Relaxed structures: TaNbN

In TaNbN, one Nb atom in 8 was replaced by Zr or W. All runs used one cell of 24 atoms, in which the atoms and the lattice relaxed.

TaNbN (P-3m1), relaxed in r2SCAN+SOC:
{"group": "P-3m1", "cell": {"a": 3.102, "c": 9.726}, "sites": [["N", "1a", 0, 0, 0], ["N", "1b", 0, 0, 0.5], ["Nb", "2d", "1/3", "2/3", 0.1261], ["Ta", "2d", "1/3", "2/3", 0.6262]]}

TaNbN (P-3m1), relaxed in HSEsol:
{"group": "P-3m1", "cell": {"a": 3.087, "c": 9.574}, "sites": [["N", "1a", 0, 0, 0], ["N", "1b", 0, 0, 0.5], ["Nb", "2d", "1/3", "2/3", 0.1237], ["Ta", "2d", "1/3", "2/3", 0.6251]]}

TaNbN (P-3m1), relaxed in HSE06:
{"group": "P-3m1", "cell": {"a": 3.103, "c": 9.629}, "sites": [["N", "1a", 0, 0, 0], ["N", "1b", 0, 0, 0.5], ["Nb", "2d", "1/3", "2/3", 0.1237], ["Ta", "2d", "1/3", "2/3", 0.6253]]}

Zr substituting for Nb in TaNbN (P-3m1), 1 in 8, relaxed in r2SCAN:
{"group": "P3m1", "cell": {"a": 6.22, "c": 9.777}, "sites": [["N", "1c", "2/3", "1/3", 0.5018], ["N", "1c", "2/3", "1/3", 0.9991], ["N", "3d", 0.1672, 0.3344, 0.9971], ["N", "3d", 0.1677, 0.3353, 0.5013], ["Nb", "1b", "1/3", "2/3", 0.8736], ["Nb", "3d", 0.3342, 0.1671, 0.872], ["Nb", "3d", 0.5003, 0.0006, 0.1254], ["Ta", "1a", 0, 0, 0.6269], ["Ta", "1b", "1/3", "2/3", 0.372], ["Ta", "3d", 0.0001, 0.5001, 0.6265], ["Ta", "3d", 0.3351, 0.1675, 0.3772], ["Zr", "1a", 0, 0, 0.1283]]}

Zr substituting for Nb in TaNbN (P-3m1), 1 in 8, relaxed in PBEsol:
{"group": "P3m1", "cell": {"a": 6.215, "c": 9.651}, "sites": [["N", "1c", "2/3", "1/3", 0.5017], ["N", "1c", "2/3", "1/3", 0.9992], ["N", "3d", 0.167, 0.3339, 0.9973], ["N", "3d", 0.1674, 0.3348, 0.5011], ["Nb", "1b", "1/3", "2/3", 0.8755], ["Nb", "3d", 0.3343, 0.1671, 0.874], ["Nb", "3d", 0.5001, 0.0003, 0.1232], ["Ta", "1a", 0, 0, 0.6255], ["Ta", "1b", "1/3", "2/3", 0.3735], ["Ta", "3d", 0.0003, 0.5001, 0.6254], ["Ta", "3d", 0.3352, 0.1676, 0.378], ["Zr", "1a", 0, 0, 0.1276]]}

Zr substituting for Nb in TaNbN (P-3m1), 1 in 8, relaxed in r2SCAN+SOC:
{"group": "P3m1", "cell": {"a": 6.218, "c": 9.775}, "sites": [["N", "1c", "2/3", "1/3", 0.5018], ["N", "1c", "2/3", "1/3", 0.9991], ["N", "3d", 0.1672, 0.3343, 0.9972], ["N", "3d", 0.1676, 0.3353, 0.5013], ["Nb", "1b", "1/3", "2/3", 0.8736], ["Nb", "3d", 0.3343, 0.1671, 0.8719], ["Nb", "3d", 0.5003, 0.0007, 0.1255], ["Ta", "1a", 0, 0, 0.6268], ["Ta", "1b", "1/3", "2/3", 0.3721], ["Ta", "3d", 0.0001, 0.5001, 0.6264], ["Ta", "3d", 0.3351, 0.1675, 0.3772], ["Zr", "1a", 0, 0, 0.1283]]}

Zr substituting for Nb in TaNbN (P-3m1), 1 in 8, relaxed in HSEsol:
{"group": "P3m1", "cell": {"a": 6.179, "c": 9.644}, "sites": [["N", "1c", "2/3", "1/3", 0.5019], ["N", "1c", "2/3", "1/3", 0.9991], ["N", "3d", 0.1666, 0.3333, 0.9972], ["N", "3d", 0.1675, 0.335, 0.5012], ["Nb", "1b", "1/3", "2/3", 0.8762], ["Nb", "3d", 0.3342, 0.1671, 0.8739], ["Nb", "3d", 0.5001, 0.0002, 0.1229], ["Ta", "1a", 0, 0, 0.626], ["Ta", "1b", "1/3", "2/3", 0.373], ["Ta", "3d", 0.0003, 0.5001, 0.6256], ["Ta", "3d", 0.3352, 0.1676, 0.378], ["Zr", "1a", 0, 0, 0.1276]]}

Zr substituting for Nb in TaNbN (P-3m1), 1 in 8, relaxed in HSE06:
{"group": "P3m1", "cell": {"a": 6.214, "c": 9.697}, "sites": [["N", "1c", "2/3", "1/3", 0.5019], ["N", "1c", "2/3", "1/3", 0.999], ["N", "3d", 0.1665, 0.333, 0.9972], ["N", "3d", 0.1675, 0.335, 0.5012], ["Nb", "1b", "1/3", "2/3", 0.8764], ["Nb", "3d", 0.3343, 0.1672, 0.8738], ["Nb", "3d", 0.5001, 0.0002, 0.123], ["Ta", "1a", 0, 0, 0.6262], ["Ta", "1b", "1/3", "2/3", 0.3728], ["Ta", "3d", 0.0003, 0.5001, 0.6257], ["Ta", "3d", 0.3352, 0.1676, 0.3779], ["Zr", "1a", 0, 0, 0.1275]]}

W substituting for Nb in TaNbN (P-3m1), 1 in 8, relaxed in r2SCAN:
{"group": "P3m1", "cell": {"a": 6.185, "c": 9.711}, "sites": [["N", "1c", "2/3", "1/3", 0.0005], ["N", "1c", "2/3", "1/3", 0.4986], ["N", "3d", 0.1657, 0.3314, 0.4992], ["N", "3d", 0.1664, 0.3327, 0.0021], ["Nb", "1b", "1/3", "2/3", 0.8725], ["Nb", "3d", 0.0006, 0.5003, 0.1267], ["Nb", "3d", 0.3327, 0.1663, 0.8749], ["Ta", "1a", 0, 0, 0.6266], ["Ta", "1b", "1/3", "2/3", 0.3746], ["Ta", "3d", 0.3318, 0.1659, 0.371], ["Ta", "3d", 0.5, 0, 0.6262], ["W", "1a", 0, 0, 0.1268]]}

W substituting for Nb in TaNbN (P-3m1), 1 in 8, relaxed in PBEsol:
{"group": "P3m1", "cell": {"a": 6.187, "c": 9.574}, "sites": [["N", "1c", "2/3", "1/3", 0.0006], ["N", "1c", "2/3", "1/3", 0.4986], ["N", "3d", 0.1658, 0.3317, 0.4993], ["N", "3d", 0.1666, 0.3333, 0.0018], ["Nb", "1b", "1/3", "2/3", 0.8749], ["Nb", "3d", 0.0002, 0.5001, 0.125], ["Nb", "3d", 0.3327, 0.1663, 0.8769], ["Ta", "1a", 0, 0, 0.6258], ["Ta", "1b", "1/3", "2/3", 0.3755], ["Ta", "3d", 0.3318, 0.1659, 0.3723], ["Ta", "3d", 0.5, 0.0001, 0.625], ["W", "1a", 0, 0, 0.1236]]}

W substituting for Nb in TaNbN (P-3m1), 1 in 8, relaxed in r2SCAN+SOC:
{"group": "P3m1", "cell": {"a": 6.18, "c": 9.72}, "sites": [["N", "1c", "2/3", "1/3", 0.0005], ["N", "1c", "2/3", "1/3", 0.4988], ["N", "3d", 0.1655, 0.331, 0.4992], ["N", "3d", 0.1661, 0.3322, 0.0021], ["Nb", "1b", "1/3", "2/3", 0.8724], ["Nb", "3d", 0.0006, 0.5003, 0.1268], ["Nb", "3d", 0.3328, 0.1664, 0.8747], ["Ta", "1a", 0, 0, 0.6266], ["Ta", "1b", "1/3", "2/3", 0.3749], ["Ta", "3d", 0.0001, 0.5, 0.6261], ["Ta", "3d", 0.3318, 0.1659, 0.371], ["W", "1a", 0, 0, 0.1274]]}

W substituting for Nb in TaNbN (P-3m1), 1 in 8, relaxed in HSEsol:
{"group": "P3m1", "cell": {"a": 6.152, "c": 9.567}, "sites": [["N", "1c", "2/3", "1/3", 0.0008], ["N", "1c", "2/3", "1/3", 0.4983], ["N", "3d", 0.1655, 0.331, 0.4995], ["N", "3d", 0.168, 0.3361, 0.0017], ["Nb", "1b", "1/3", "2/3", 0.8736], ["Nb", "3d", 0.0004, 0.5002, 0.125], ["Nb", "3d", 0.3325, 0.1662, 0.8779], ["Ta", "1a", 0, 0, 0.6264], ["Ta", "1b", "1/3", "2/3", 0.376], ["Ta", "3d", 0.3316, 0.1658, 0.3724], ["Ta", "3d", 0.5001, 0.0001, 0.6248], ["W", "1a", 0, 0, 0.1211]]}

W substituting for Nb in TaNbN (P-3m1), 1 in 8, relaxed in HSE06:
{"group": "P3m1", "cell": {"a": 6.18, "c": 9.629}, "sites": [["N", "1c", "2/3", "1/3", 0.0008], ["N", "1c", "2/3", "1/3", 0.4983], ["N", "3d", 0.1655, 0.3309, 0.4994], ["N", "3d", 0.168, 0.336, 0.0017], ["Nb", "1b", "1/3", "2/3", 0.8733], ["Nb", "3d", 0.0005, 0.5002, 0.1252], ["Nb", "3d", 0.3325, 0.1662, 0.8776], ["Ta", "1a", 0, 0, 0.6267], ["Ta", "1b", "1/3", "2/3", 0.3757], ["Ta", "3d", 0.3316, 0.1658, 0.372], ["Ta", "3d", 0.5, 0.0001, 0.6252], ["W", "1a", 0, 0, 0.1217]]}
